Relaxed structures from a DFT study of Ni on Cd's site in CdS (F-43m)

They can include metastable forms and reference structures, such as a clean host or a free molecule. Learned potentials proposed many of the starting structures, and made any amorphous part.

A periodic cell (Cd26NiS27, charge +2), relaxed in r2SCAN:
54
Lattice="-8.8163 0 8.8163 0 8.8163 8.8163 -8.8163 8.8163 0" pbc="T T T"
Cd -2.919 0.053 2.922
Cd -5.885 2.96 2.93
Cd -2.924 5.835 2.923
Cd -8.794 5.955 2.906
Cd -8.819 11.71 2.936
Cd -5.857 8.782 2.964
S -4.405 4.388 4.411
S -7.334 7.334 4.442
S -10.27 10.269 4.431
Cd -5.896 0.052 5.895
Cd -2.931 2.959 5.888
Cd -5.889 5.832 5.897
Cd -11.756 5.885 5.878
Cd -8.802 8.809 5.915
Cd -2.955 8.8 5.857
S -4.429 7.343 7.339
S -7.345 10.298 7.348
S -7.373 4.339 7.372
S -10.28 7.327 7.351
S -13.206 10.268 7.364
S -10.27 13.247 7.359
Ni -8.817 0.091 8.822
Cd -8.817 5.876 8.816
Cd -14.732 5.954 8.839
Cd -2.902 5.952 8.79
Cd -11.717 8.808 8.828
Cd -5.912 8.811 8.806
Cd -14.7 11.71 8.816
Cd -2.939 11.713 8.807
Cd -8.811 11.759 8.819
S -10.081 16.403 10.09
S -16.283 10.002 10.169
S -10.261 4.34 10.26
S -13.196 7.338 10.296
S -7.351 7.328 10.28
S -10.284 10.298 10.285
S -4.422 10.271 10.271
S -13.214 13.241 10.265
S -7.355 13.25 10.279
Cd -8.826 8.811 11.717
Cd -11.751 11.77 11.749
Cd -5.88 5.885 11.753
S -10.293 7.342 13.199
S -13.227 10.292 13.223
S -7.361 10.27 13.207
S -16.184 13.24 13.234
S -10.269 13.244 13.21
S -13.225 16.185 13.223
Cd -8.839 5.954 14.727
Cd -8.823 11.714 14.689
Cd -14.699 11.771 14.698
S -13.239 13.243 16.182
S -10.158 10.018 16.284
S -16.363 16.405 16.367

A periodic cell (Cd26NiS27, charge +2, atomic moments summing to 1.7 μB), relaxed in r2SCAN:
54
Lattice="-8.8163 0 8.8163 0 8.8163 8.8163 -8.8163 8.8163 0" pbc="T T T"
Cd -2.913 2.911 0.01
Cd -2.924 0.04 2.922
Cd -0.01 2.91 2.915
Cd -5.883 2.955 2.933
Cd -8.808 5.92 2.915
Cd -2.942 5.88 2.942
Cd -5.906 8.817 2.911
S -4.407 4.399 4.41
S -7.348 7.353 4.408
S -10.272 10.272 4.418
Cd -5.896 0.04 5.893
Cd -8.805 2.911 5.903
Cd -2.934 2.951 5.882
Cd -11.754 5.885 5.878
Cd -5.874 5.881 5.873
Cd -8.808 8.814 5.903
S -7.348 4.397 7.35
S -4.407 7.353 7.348
S -7.346 10.289 7.347
S -10.281 7.333 7.35
S -13.215 10.272 7.36
S -10.278 13.231 7.354
Cd -5.901 2.911 8.805
Cd -14.72 5.92 8.825
Cd -8.816 5.878 8.817
Cd -2.914 5.918 8.806
Cd -11.73 8.813 8.823
Cd -5.901 8.815 8.809
Cd -8.815 11.757 8.816
Ni -8.812 17.6 8.82
S -16.337 10.115 10.109
S -10.133 16.328 10.132
S -10.282 4.396 10.285
S -7.348 7.334 10.284
S -13.225 7.353 10.285
S -10.285 10.29 10.286
S -4.417 10.274 10.274
S -13.223 13.22 10.271
S -7.355 13.233 10.279
Cd -8.823 8.815 11.73
Cd -5.879 5.885 11.754
Cd -11.756 11.761 11.758
S -10.283 7.354 13.225
S -13.223 10.27 13.226
S -7.359 10.274 13.215
S -16.177 13.22 13.225
S -10.269 13.22 13.227
S -13.224 16.175 13.225
Cd -8.826 5.919 14.717
Cd -11.724 8.818 14.723
Cd -14.691 11.762 14.692
S -13.222 13.22 16.18
S -10.105 10.109 16.344
S -16.317 16.328 16.316

A periodic cell (Cd26NiS27, charge -2), relaxed in r2SCAN:
54
Lattice="-8.8163 0 8.8163 0 8.8163 8.8163 -8.8163 8.8163 0" pbc="T T T"
Cd -5.871 2.966 2.922
S -4.4 4.441 4.398
S -7.35 7.363 4.375
S -10.28 10.299 4.38
Cd -8.817 8.835 5.846
Cd -2.922 2.969 5.862
Cd -5.883 5.925 5.877
S -7.336 4.406 7.335
S -10.28 7.356 7.342
S -4.38 7.363 7.35
S -13.223 10.305 7.328
S -7.345 10.293 7.341
S -10.273 13.255 7.339
Cd -8.811 5.87 8.808
Cd -11.774 8.84 8.808
Cd -5.853 8.838 8.813
Cd -8.814 11.794 8.813
Ni -8.81 17.573 8.809
Cd -14.775 11.685 8.875
Cd -11.685 14.77 8.879
S -16.367 10.092 10.054
S -10.123 16.332 10.118
S -10.278 4.399 10.28
S -13.239 7.361 10.271
S -7.344 7.357 10.281
S -10.282 10.297 10.285
S -4.385 10.299 10.283
S -13.227 13.221 10.261
S -7.34 13.255 10.274
Cd -11.732 5.92 11.734
Cd -14.778 8.915 11.656
Cd -17.547 11.681 11.65
Cd -8.885 14.77 11.68
Cd -11.678 17.589 11.674
Cd -8.809 8.842 11.776
Cd -11.774 11.778 11.776
Cd -14.683 14.69 11.755
S -10.269 7.362 13.244
S -13.219 10.256 13.221
S -7.329 10.303 13.231
S -16.174 13.219 13.208
S -10.257 13.22 13.23
S -13.211 16.172 13.213
Cd -14.671 11.774 14.669
Cd -11.756 14.686 14.681
Cd -14.743 17.593 14.746
Cd -11.658 8.916 14.78
Cd -8.882 11.68 14.781
Cd -17.546 14.777 14.754
S -13.208 13.217 16.176
S -16.305 16.346 16.31
S -10.055 10.085 16.378
Cd -11.654 11.68 17.548
Cd -14.752 14.775 17.547

A periodic cell (Cd26NiS27, charge -1, atomic moments summing to 1 μB), relaxed in r2SCAN:
54
Lattice="-8.8163 0 8.8163 0 8.8163 8.8163 -8.8163 8.8163 0" pbc="T T T"
S -4.407 4.398 4.409
S -7.341 7.341 4.396
S -10.276 10.279 4.393
Cd -5.879 5.885 5.88
Cd -8.81 8.817 5.865
Cd -11.759 11.74 5.875
S -7.344 4.392 7.344
S -10.284 7.342 7.349
S -4.393 7.343 7.342
S -7.341 10.284 7.344
S -10.292 13.211 7.341
S -13.242 10.278 7.356
Ni -8.809 0.013 8.821
Cd -8.816 5.864 8.816
Cd -11.769 8.817 8.822
Cd -5.863 8.818 8.812
Cd -8.816 11.767 8.816
Cd -11.692 14.754 8.844
Cd -14.755 11.713 8.871
S -10.128 16.277 10.13
S -16.3 10.152 10.153
S -10.287 4.393 10.29
S -13.239 7.343 10.291
S -7.346 7.343 10.286
S -10.29 10.284 10.29
S -4.387 10.28 10.278
S -13.22 13.233 10.268
S -7.339 13.212 10.293
Cd -14.754 8.878 11.697
Cd -17.576 11.715 11.698
Cd -8.847 14.752 11.693
Cd -11.675 17.598 11.676
Cd -11.755 5.886 11.752
Cd -8.821 8.819 11.768
Cd -5.874 11.741 11.757
Cd -11.768 11.774 11.766
Cd -14.68 14.702 11.767
S -10.291 7.342 13.237
S -13.223 10.268 13.226
S -7.354 10.281 13.242
S -16.177 13.234 13.229
S -10.269 13.233 13.222
S -13.223 16.203 13.225
Cd -14.682 11.775 14.683
Cd -11.769 14.701 14.681
Cd -11.694 8.881 14.754
Cd -8.879 11.711 14.754
Cd -17.606 14.753 14.754
Cd -14.774 17.598 14.771
S -13.226 13.232 16.182
S -10.141 10.141 16.307
S -16.319 16.275 16.317
Cd -11.692 11.71 17.572
Cd -14.757 14.753 17.602

A periodic cell (Cd26NiS27, charge +1, atomic moments summing to 2.5 μB), relaxed in r2SCAN:
54
Lattice="-8.8163 0 8.8163 0 8.8163 8.8163 -8.8163 8.8163 0" pbc="T T T"
Cd -2.909 2.913 0.011
Cd -5.904 5.915 0.009
Cd -2.916 0.029 2.917
Cd -0.012 2.912 2.908
Cd -5.881 2.951 2.937
Cd -8.809 5.914 2.914
Cd -2.943 5.881 2.942
Cd -5.909 8.819 2.909
S -4.406 4.402 4.409
S -7.349 7.352 4.407
S -10.273 10.276 4.415
Cd -5.899 0.03 5.897
Cd -8.807 2.911 5.909
Cd -2.934 2.949 5.879
Cd -11.755 5.881 5.878
Cd -5.874 5.88 5.873
Cd -8.81 8.815 5.898
S -10.286 7.339 7.348
S -4.406 7.353 7.35
S -7.342 10.287 7.347
S -7.351 4.404 7.351
S -13.219 10.278 7.355
S -10.275 13.229 7.356
Cd -5.907 2.914 8.802
Cd -8.816 5.889 8.817
Cd -2.914 5.913 8.805
Cd -11.74 8.816 8.819
Cd -5.891 8.817 8.815
Cd -8.815 11.746 8.817
Ni -8.812 17.599 8.819
S -16.333 10.122 10.112
S -10.141 16.32 10.139
S -10.281 4.404 10.283
S -7.346 7.341 10.287
S -13.226 7.353 10.284
S -10.287 10.287 10.287
S -4.411 10.28 10.279
S -13.226 13.22 10.27
S -7.355 13.23 10.279
Cd -8.819 8.817 11.739
Cd -5.879 5.881 11.754
Cd -11.756 11.759 11.757
S -10.282 7.353 13.227
S -13.224 10.27 13.226
S -7.356 10.28 13.222
S -16.179 13.22 13.222
S -10.269 13.22 13.228
S -13.223 16.176 13.224
Cd -8.826 5.914 14.717
Cd -11.723 8.819 14.726
Cd -14.693 11.761 14.693
S -13.222 13.221 16.181
S -10.11 10.116 16.342
S -16.307 16.321 16.307

A periodic cell (Cd63NiS64, atomic moments summing to 1.8 μB), relaxed in r2SCAN:
128
Lattice="-11.755 0 11.755 0 11.755 11.755 -11.755 11.755 0" pbc="T T T"
Cd -8.82 5.887 2.934
Cd -5.873 8.809 2.938
Cd -11.754 8.893 2.875
Cd -8.825 11.748 2.93
Cd -14.623 11.754 2.872
S -4.404 4.401 4.407
S -7.343 7.341 4.411
S -10.28 10.283 4.416
S -13.213 13.215 4.406
Cd -5.875 5.872 5.879
Cd -14.688 8.828 5.867
Cd -8.817 8.809 5.882
Cd -2.933 8.811 5.878
Cd -11.748 11.755 5.882
Cd -14.685 14.691 5.874
S -4.407 7.342 7.348
S -7.343 10.28 7.348
S -16.163 13.222 7.347
S -13.221 16.166 7.348
S -7.348 4.401 7.351
S -10.286 7.333 7.355
S -13.221 10.284 7.352
S -10.281 13.226 7.351
Cd -14.696 5.881 8.814
Cd -8.827 5.857 8.83
Cd -17.643 8.828 8.822
Cd -11.753 8.815 8.818
Cd -5.877 8.811 8.822
Cd -14.692 11.758 8.818
Cd -8.814 11.755 8.816
Cd -2.934 11.755 8.822
Cd -17.636 14.691 8.824
Cd -11.753 14.699 8.818
Cd -14.685 17.645 8.825
Cd -8.883 -0.001 8.884
S -10.297 4.374 10.296
S -13.222 7.34 10.288
S -7.352 7.335 10.288
S -16.158 10.284 10.289
S -10.285 10.283 10.286
S -4.409 10.287 10.284
S -19.104 13.215 10.296
S -13.222 13.225 10.287
S -7.348 13.226 10.284
S -16.162 16.166 10.289
S -10.285 16.166 10.287
S -13.217 19.114 10.293
Ni -11.763 0.113 11.747
Cd -11.755 5.868 11.755
Cd -14.692 8.815 11.756
Cd -8.817 8.815 11.754
Cd -20.635 8.894 11.755
Cd -2.868 8.898 11.76
Cd -17.628 11.755 11.761
Cd -11.754 11.757 11.755
Cd -5.879 11.757 11.75
Cd -20.616 14.633 11.775
Cd -14.692 14.699 11.756
Cd -8.816 14.699 11.755
Cd -17.625 17.642 11.77
Cd -11.753 17.643 11.756
S -22.119 13.064 13.147
S -13.055 22.201 13.067
S -13.213 4.374 13.214
S -16.155 7.333 13.224
S -10.288 7.341 13.222
S -19.094 10.283 13.229
S -13.224 10.283 13.225
S -7.35 10.285 13.222
S -16.159 13.226 13.228
S -10.286 13.225 13.224
S -4.401 13.216 13.216
S -19.126 16.139 13.212
S -13.222 16.166 13.224
S -7.343 16.164 13.224
S -16.124 19.146 13.203
S -10.287 19.111 13.222
Cd -14.68 5.857 14.683
Cd -8.816 5.878 14.693
Cd -11.756 8.815 14.693
Cd -5.867 8.828 14.688
Cd -14.694 11.755 14.695
Cd -8.817 11.759 14.693
Cd -23.489 14.634 14.651
Cd -17.633 14.7 14.692
Cd -11.755 14.7 14.693
Cd -5.871 14.69 14.688
Cd -14.686 17.655 14.685
S -22.052 16.14 16.14
S -13.204 19.144 16.126
S -16.126 22.063 16.127
S -13.222 7.335 16.158
S -16.162 10.28 16.166
S -10.288 10.285 16.16
S -19.112 13.223 16.153
S -13.226 13.226 16.161
S -7.345 13.222 16.165
S -16.16 16.177 16.156
S -10.286 16.164 16.166
S -19.102 19.112 16.162
Cd -8.822 8.828 17.642
Cd -17.634 11.759 17.631
Cd -11.761 11.757 17.63
Cd -20.572 14.7 17.633
Cd -14.695 14.702 17.629
Cd -8.822 14.69 17.638
Cd -23.495 17.643 17.64
Cd -17.633 17.643 17.632
Cd -11.768 17.645 17.623
Cd -17.632 23.501 17.633
S -13.226 10.287 19.101
S -16.157 13.226 19.108
S -10.295 13.216 19.107
S -13.216 16.145 19.12
S -19.108 16.177 19.106
S -22.061 19.147 19.141
S -16.164 19.114 19.101
S -19.138 22.063 19.138
Cd -11.751 8.898 20.641
Cd -11.778 14.643 20.605
Cd -17.635 14.702 20.57
Cd -20.579 17.655 20.579
S -13.155 13.085 22.109
S -16.144 16.145 22.05
S -19.139 19.145 22.061
S -22.199 22.202 22.208
Cd -14.658 14.643 23.487
Cd -17.641 17.645 23.497

A periodic cell (Cd63NiS64, charge -1, atomic moments summing to 1 μB), relaxed in r2SCAN:
128
Lattice="-11.755 0 11.755 0 11.755 11.755 -11.755 11.755 0" pbc="T T T"
S -4.407 4.403 4.407
S -7.345 7.34 4.41
S -10.285 10.288 4.391
S -13.212 13.219 4.384
Cd -5.878 5.873 5.877
Cd -8.825 8.83 5.859
Cd -11.75 11.756 5.851
Cd -14.681 14.677 5.854
S -7.348 4.403 7.347
S -10.278 7.345 7.344
S -4.41 7.34 7.345
S -13.22 10.288 7.344
S -7.344 10.279 7.344
S -16.166 13.227 7.345
S -10.284 13.222 7.342
S -13.231 16.157 7.34
Cd -8.827 5.864 8.825
Cd -2.934 5.886 8.821
Cd -11.755 8.814 8.811
Cd -5.86 8.831 8.824
Cd -14.698 11.756 8.812
Cd -8.81 11.758 8.81
Cd -17.657 14.676 8.83
Cd -11.754 14.699 8.81
S -10.291 4.395 10.288
S -13.223 7.345 10.287
S -7.344 7.345 10.278
S -16.167 10.288 10.29
S -10.283 10.284 10.283
S -4.391 10.289 10.284
S -19.129 13.218 10.298
S -13.226 13.224 10.284
S -7.341 13.222 10.285
S -16.17 16.157 10.279
S -10.286 16.161 10.286
S -13.224 19.101 10.285
Ni -11.746 0.025 11.758
Cd -11.756 5.858 11.755
Cd -5.875 5.885 11.761
Cd -14.7 8.814 11.755
Cd -8.811 8.815 11.754
Cd -17.66 11.757 11.759
Cd -11.755 11.757 11.755
Cd -5.85 11.758 11.75
Cd -20.646 14.639 11.799
Cd -14.7 14.698 11.756
Cd -8.81 14.699 11.753
Cd -11.755 17.652 11.754
Cd -14.62 20.64 11.775
S -22.172 13.098 13.101
S -13.056 22.152 13.058
S -13.221 4.395 13.221
S -16.166 7.345 13.232
S -10.287 7.345 13.223
S -19.121 10.289 13.225
S -13.227 10.284 13.227
S -7.343 10.289 13.22
S -16.169 13.222 13.225
S -10.284 13.225 13.226
S -4.381 13.219 13.212
S -19.118 16.15 13.21
S -13.224 16.161 13.224
S -7.34 16.157 13.231
S -16.14 19.126 13.205
S -10.286 19.101 13.224
Cd -20.64 11.802 14.627
Cd -23.466 14.643 14.625
Cd -11.777 20.638 14.62
Cd -14.591 23.478 14.591
Cd -14.685 5.864 14.683
Cd -17.652 8.83 14.685
Cd -11.756 8.814 14.698
Cd -5.858 8.829 14.689
Cd -14.701 11.758 14.7
Cd -8.813 11.756 14.697
Cd -17.646 14.698 14.694
Cd -11.757 14.699 14.699
Cd -5.854 14.677 14.679
Cd -20.57 17.631 14.695
Cd -8.822 17.641 14.687
Cd -14.69 17.653 14.688
S -19.119 13.211 16.146
S -22.053 16.153 16.15
S -13.206 19.126 16.14
S -16.126 22.072 16.126
S -13.232 7.345 16.166
S -16.167 10.279 16.166
S -10.29 10.289 16.166
S -13.225 13.222 16.168
S -7.345 13.227 16.165
S -16.161 16.169 16.159
S -10.279 16.158 16.169
S -19.101 19.117 16.163
Cd -11.749 5.885 17.636
Cd -14.687 8.83 17.649
Cd -17.632 11.77 17.633
Cd -20.57 14.699 17.621
Cd -14.696 14.699 17.643
Cd -17.633 17.641 17.632
Cd -11.763 17.639 17.629
Cd -14.69 20.583 17.613
Cd -17.633 23.498 17.631
Cd -8.821 8.828 17.651
Cd -11.76 11.758 17.659
Cd -8.831 14.677 17.655
S -13.226 10.289 19.118
S -16.145 13.211 19.12
S -10.299 13.22 19.127
S -13.21 16.149 19.119
S -19.105 16.169 19.106
S -22.058 19.125 19.123
S -16.164 19.117 19.101
S -19.138 22.072 19.137
Cd -14.626 11.802 20.638
Cd -11.806 14.635 20.646
Cd -17.62 14.699 20.57
Cd -14.697 17.631 20.569
Cd -20.576 17.653 20.576
Cd -23.491 20.637 20.64
Cd -17.652 20.583 20.575
Cd -20.675 23.477 20.671
S -16.145 16.148 22.056
S -19.124 19.125 22.059
S -13.091 13.081 22.174
S -22.207 22.147 22.202
Cd -14.617 14.635 23.461
Cd -17.636 17.639 23.502
Cd -20.645 20.638 23.488

A periodic cell (Cd63NiS64, charge +1, atomic moments summing to 2.5 μB), relaxed in r2SCAN:
128
Lattice="-11.755 0 11.755 0 11.755 11.755 -11.755 11.755 0" pbc="T T T"
Cd -2.898 2.901 0.015
Cd -8.852 8.859 0.013
Cd -2.904 0.023 2.904
Cd -5.883 2.948 2.938
Cd -0.016 2.901 2.897
Cd -8.818 5.883 2.937
Cd -11.743 8.859 2.903
Cd -8.855 11.747 2.899
S -4.404 4.405 4.405
S -7.349 7.35 4.405
S -10.296 10.298 4.405
S -13.213 13.215 4.407
Cd -8.818 2.948 5.872
Cd -2.937 2.946 5.882
Cd -5.877 5.883 5.877
Cd -14.69 8.824 5.881
Cd -8.816 8.822 5.878
Cd -11.753 11.758 5.904
Cd -8.82 14.695 5.879
S -7.349 4.405 7.35
S -10.292 7.346 7.344
S -4.405 7.351 7.35
S -7.345 10.294 7.345
S -16.163 13.218 7.345
S -13.215 16.168 7.347
S -13.225 10.284 7.353
S -10.282 13.227 7.353
Cd -8.85 0.024 8.849
Cd -5.872 2.947 8.816
Cd -14.691 5.882 8.819
Cd -8.816 5.885 8.815
Cd -2.937 5.883 8.816
Cd -17.63 8.824 8.82
Cd -11.753 8.822 8.821
Cd -5.88 8.822 8.815
Cd -14.689 11.76 8.821
Cd -8.819 11.757 8.82
Cd -11.756 14.695 8.821
Cd -5.88 14.695 8.819
Cd -8.82 17.635 8.82
Cd -11.741 2.9 8.858
Cd -0.013 8.859 8.85
Cd -2.899 11.747 8.856
S -10.296 4.406 10.295
S -13.226 7.35 10.284
S -7.344 7.346 10.292
S -16.158 10.284 10.285
S -10.287 10.287 10.287
S -4.405 10.298 10.296
S -19.102 13.216 10.294
S -13.222 13.224 10.288
S -7.352 13.228 10.284
S -16.162 16.168 10.294
S -10.284 16.162 10.285
S -13.213 19.11 10.296
Cd -8.857 2.902 11.737
Cd -2.903 8.859 11.741
Cd -11.755 5.904 11.755
Cd -14.69 8.823 11.757
Cd -8.821 8.823 11.752
Cd -17.608 11.758 11.756
Cd -11.755 11.759 11.755
Cd -5.903 11.759 11.753
Cd -14.689 14.695 11.753
Cd -8.821 14.695 11.756
Cd -17.635 17.636 11.769
Cd -11.755 17.616 11.755
Ni -11.752 23.499 11.756
S -22.204 13.059 13.06
S -13.067 22.202 13.066
S -13.214 4.406 13.215
S -16.166 7.346 13.218
S -10.284 7.35 13.226
S -19.105 10.298 13.214
S -13.223 10.287 13.223
S -7.352 10.284 13.225
S -16.158 13.228 13.226
S -10.287 13.224 13.223
S -4.407 13.215 13.215
S -19.141 16.124 13.214
S -13.225 16.161 13.225
S -7.347 16.169 13.216
S -16.128 19.138 13.215
S -10.296 19.11 13.214
Cd -14.695 5.885 14.694
Cd -8.82 5.882 14.689
Cd -17.632 8.822 14.694
Cd -11.757 8.823 14.688
Cd -5.881 8.824 14.689
Cd -14.691 11.757 14.689
Cd -8.821 11.761 14.688
Cd -17.631 14.694 14.69
Cd -11.754 14.695 14.688
Cd -14.691 17.635 14.69
S -19.139 13.217 16.126
S -22.05 16.124 16.124
S -13.216 19.138 16.129
S -16.127 22.05 16.128
S -13.218 7.346 16.166
S -16.165 10.294 16.165
S -10.284 10.284 16.157
S -13.227 13.228 16.157
S -7.346 13.219 16.164
S -16.163 16.165 16.163
S -10.295 16.169 16.163
S -19.102 19.101 16.162
Cd -14.695 8.822 17.63
Cd -8.82 8.824 17.628
Cd -17.632 11.776 17.633
Cd -11.757 11.759 17.606
Cd -14.691 14.695 17.63
Cd -23.495 17.636 17.629
Cd -17.633 17.637 17.632
Cd -11.771 17.635 17.635
Cd -17.632 23.502 17.631
S -13.214 10.298 19.104
S -16.125 13.217 19.141
S -10.295 13.216 19.102
S -13.215 16.123 19.142
S -19.102 16.165 19.102
S -22.049 19.138 19.136
S -16.163 19.102 19.102
S -19.137 22.05 19.136
S -19.137 19.138 22.049
S -16.123 16.124 22.051
S -13.058 13.057 22.208
S -22.197 22.202 22.197
Cd -17.631 17.636 23.494

A periodic cell (Cd26NiS27, atomic moments summing to 1.8 μB), relaxed in r2SCAN:
54
Lattice="-8.8163 0 8.8163 0 8.8163 8.8163 -8.8163 8.8163 0" pbc="T T T"
Cd -5.872 2.949 2.938
Cd -8.827 5.928 2.902
Cd -5.891 8.806 2.925
S -4.405 4.416 4.407
S -7.347 7.336 4.423
S -10.286 10.277 4.406
Cd -2.939 2.955 5.874
Cd -5.884 5.873 5.893
Cd -8.819 8.824 5.881
Cd -2.93 8.814 5.882
S -10.286 7.336 7.346
S -13.225 10.279 7.344
S -10.287 13.228 7.344
S -7.355 4.373 7.36
S -4.408 7.342 7.356
S -7.348 10.287 7.35
Ni -8.833 0.064 8.801
Cd -14.734 5.931 8.808
Cd -8.815 5.878 8.815
Cd -11.75 8.826 8.812
Cd -5.881 8.825 8.817
Cd -14.73 11.701 8.836
Cd -8.816 11.771 8.815
Cd -11.711 14.746 8.835
S -10.133 16.296 10.147
S -16.25 10.12 10.197
S -10.269 4.372 10.274
S -13.209 7.338 10.283
S -7.343 7.336 10.287
S -10.282 10.288 10.284
S -4.398 10.275 10.287
S -13.22 13.222 10.264
S -7.341 13.223 10.292
Cd -11.737 5.873 11.744
Cd -8.812 8.826 11.748
Cd -17.61 11.701 11.718
Cd -11.713 17.619 11.715
Cd -11.761 11.761 11.756
Cd -14.695 14.685 11.756
S -10.274 7.342 13.22
S -13.23 10.267 13.22
S -7.343 10.277 13.23
S -16.185 13.221 13.23
S -10.269 13.228 13.213
S -13.225 16.167 13.224
Cd -8.836 11.718 14.717
Cd -14.693 11.763 14.69
Cd -17.615 14.748 14.737
Cd -11.759 14.687 14.693
Cd -14.735 17.622 14.736
S -10.214 10.156 16.231
S -13.238 13.228 16.184
S -16.302 16.298 16.315
Cd -11.729 11.717 17.61

A periodic cell (Cd26NiS27, charge +1, net moment 3 μB), relaxed in HSE06:
54
Lattice="-8.8163 0 8.8163 0 8.8163 8.8163 -8.8163 8.8163 0" pbc="T T T"
Cd -2.921 2.928 0.025
Cd -5.884 5.895 0.026
Cd -2.934 0.046 2.935
Cd -0.025 2.928 2.922
Cd -5.878 2.954 2.939
Cd -8.792 5.895 2.933
Cd -2.944 5.882 2.943
Cd -5.893 8.805 2.924
S -4.406 4.403 4.41
S -7.35 7.353 4.412
S -10.274 10.277 4.416
Cd -5.882 0.046 5.88
Cd -8.793 2.927 5.896
Cd -2.937 2.952 5.876
Cd -11.752 5.881 5.881
Cd -5.873 5.881 5.872
Cd -0.027 5.895 5.883
Cd -8.812 8.818 5.9
Cd -2.922 8.805 5.895
S -10.287 7.34 7.346
S -7.343 10.287 7.347
S -7.351 4.409 7.352
S -4.411 7.353 7.352
S -13.216 10.278 7.356
S -10.276 13.222 7.355
Cd -5.894 2.929 8.79
Cd -8.816 5.896 8.817
Cd -2.932 5.894 8.788
Cd -11.735 8.819 8.819
Cd -5.897 8.819 8.814
Cd -8.816 11.743 8.817
Ni -8.814 17.609 8.818
S -16.315 10.129 10.132
S -10.149 16.306 10.149
S -10.28 4.409 10.282
S -7.344 7.34 10.289
S -13.22 7.354 10.283
S -10.287 10.287 10.288
S -4.414 10.278 10.278
S -13.225 13.22 10.274
S -7.355 13.223 10.279
Cd -8.819 8.819 11.734
Cd -5.881 5.881 11.751
Cd -11.755 11.758 11.754
S -10.281 7.353 13.221
S -13.222 10.274 13.226
S -7.356 10.279 13.218
S -16.173 13.22 13.224
S -10.275 13.219 13.227
S -13.223 16.169 13.225
Cd -14.694 11.759 14.694
S -13.222 13.219 16.175
S -10.13 10.127 16.321
S -16.298 16.306 16.3

A periodic cell (Cd26NiS27, net moment 2 μB), relaxed in HSE06:
54
Lattice="-8.8163 0 8.8163 0 8.8163 8.8163 -8.8163 8.8163 0" pbc="T T T"
Cd -2.9 0.003 2.903
Cd -8.812 5.932 2.898
Cd -2.927 5.854 2.933
Cd -5.878 8.805 2.939
S -4.406 4.392 4.411
S -7.337 7.334 4.424
S -10.275 10.274 4.413
Cd -5.913 0.004 5.915
Cd -5.883 5.854 5.89
Cd -8.811 8.815 5.885
Cd -2.945 8.813 5.872
Cd -11.75 11.756 5.882
S -4.416 7.338 7.343
S -7.343 10.284 7.347
S -7.357 4.372 7.357
S -10.282 7.336 7.351
S -13.22 10.275 7.356
S -10.28 13.223 7.352
Ni -8.822 0.08 8.81
Cd -14.735 5.932 8.82
Cd -8.817 5.871 8.816
Cd -2.893 5.935 8.818
Cd -11.748 8.815 8.821
Cd -5.883 8.816 8.813
Cd -14.713 11.721 8.836
Cd -8.814 11.759 8.818
S -16.228 10.15 10.221
S -10.155 16.291 10.167
S -10.274 4.372 10.277
S -13.208 7.335 10.296
S -7.35 7.337 10.283
S -10.286 10.285 10.289
S -4.407 10.275 10.279
S -13.215 13.237 10.268
S -7.345 13.22 10.287
Cd -8.82 8.817 11.749
Cd -17.612 11.722 11.738
Cd -11.755 11.775 11.75
Cd -5.874 5.884 11.758
Cd -5.877 11.753 11.755
S -10.29 7.339 13.217
S -13.228 10.289 13.221
S -7.354 10.275 13.224
S -16.178 13.238 13.234
S -10.273 13.24 13.211
S -13.224 16.179 13.224
Cd -8.815 5.936 14.739
Cd -8.839 11.73 14.703
Cd -14.698 11.775 14.695
Cd -11.76 14.702 14.688
S -10.229 10.17 16.219
S -13.237 13.24 16.177
S -16.281 16.292 16.293
Cd -11.744 11.73 17.61

A periodic cell (Cd26NiS27, charge -1, net moment 1 μB), relaxed in HSE06:
54
Lattice="-8.8163 0 8.8163 0 8.8163 8.8163 -8.8163 8.8163 0" pbc="T T T"
S -4.407 4.396 4.409
S -7.343 7.342 4.402
S -10.278 10.278 4.401
Cd -5.878 5.883 5.878
Cd -8.812 8.818 5.867
Cd -11.759 11.741 5.876
S -7.347 4.399 7.348
S -10.285 7.345 7.348
S -4.4 7.343 7.344
S -7.341 10.281 7.344
S -10.289 13.209 7.343
S -13.238 10.277 7.354
Ni -8.797 0.02 8.804
Cd -8.816 5.874 8.816
Cd -11.768 8.819 8.82
Cd -5.865 8.819 8.812
Cd -8.816 11.763 8.816
Cd -11.694 14.753 8.841
Cd -14.753 11.712 8.865
S -16.279 10.18 10.196
S -10.155 16.272 10.16
S -10.284 4.405 10.287
S -13.23 7.342 10.29
S -7.345 7.346 10.286
S -10.289 10.281 10.29
S -4.397 10.278 10.281
S -13.223 13.231 10.271
S -7.342 13.209 10.291
Cd -14.744 8.867 11.704
Cd -17.593 11.724 11.708
Cd -8.843 14.751 11.696
Cd -11.684 17.606 11.685
Cd -11.756 5.884 11.753
Cd -8.82 8.819 11.767
Cd -5.875 11.742 11.757
Cd -11.765 11.773 11.763
Cd -14.682 14.705 11.766
S -10.289 7.342 13.229
S -13.222 10.274 13.227
S -7.352 10.278 13.238
S -16.169 13.229 13.224
S -10.272 13.23 13.225
S -13.221 16.193 13.223
Cd -11.7 8.868 14.745
Cd -14.685 11.774 14.686
Cd -17.608 14.743 14.742
Cd -11.768 14.704 14.682
Cd -8.868 11.712 14.75
Cd -14.766 17.596 14.763
S -13.22 13.227 16.174
S -10.186 10.175 16.283
S -16.281 16.233 16.281
Cd -11.703 11.72 17.59
Cd -14.744 14.742 17.606
